Hg4N2ICl (P63/mmc)

This crystal was modelled from Hg2NBr (P63/mmc) by replacing Br by Cl, then replacing 50% of the Cl by I in an ordered pattern.

Method
Our DFT code relaxed the cell in HSE06, with our DFT code's soft PAW datasets, plane waves to 420 eV, Gaussian smearing of 0.02 eV. That geometry also served for GLLB-SC (GPAW). A copy was also relaxed with r2SCAN (our DFT code) and the machine-learned potential PET-OMat-S.

Computing times, on virtual CPUs of a shared AMD EPYC server
Method | k-points | One run
HSE06 (our DFT code) | 4×4×2 | 95 s on 4 CPUs
r2SCAN (our DFT code) | 4×4×2 | 56 s on 1 CPU
GLLB-SC (GPAW) | 4×4×2 | not given
DD-RSH-CAM (VASP) | 2×2×1 | not given
PET-OMat-S | n/a | under 1 s on 1 CPU
One run is the wall time to compute the 16-atom cell from scratch, at fixed geometry with those k-points, plus any analysis of its bands, orbitals and charges, which differs between methods. One run of DD-RSH-CAM (VASP) leaves out the run for its permittivity.

Spin-orbit coupling is left out of the properties listed below, though the crystal holds Hg and I. The formation energy's elemental references include the I2 molecule.

Properties
Band gap (eV): HSE06 gives 2.03, r2SCAN gives 1.26, GLLB-SC gives 1.67
Formation energy (eV/atom): HSE06 gives 0.158, r2SCAN gives 0.102, PET-OMat-S gives 0.147
Volume per atom (Å³): HSE06 gives 27.39, r2SCAN gives 27.41, PET-OMat-S gives 28.77
Bulk modulus (GPa): PET-OMat-S gives 46
Harmonic-mean electron mass (m_e): r2SCAN gives 0.262
Shear modulus (GPa): PET-OMat-S gives 15
Debye temperature from elasticity (K): PET-OMat-S gives 160

The hybrid DD-RSH-CAM in the program VASP disagrees on the band gap, giving 2.60 eV.

Stability
At 0 K, PBEsol in our DFT code finds a vibration that is very soft or unstable. In HSE06 it is unstable against its elements.

Structure
Hexagonal, P63/mmc (No. 194), with a = 6.606 Å, c = 11.593 Å
N 4f (1/3, 2/3, 0.0722)
Cl 2a (0, 0, 0)
I 2d (2/3, 1/3, 1/4)
Hg 2c (1/3, 2/3, 1/4), 6g (0, 1/2, 0)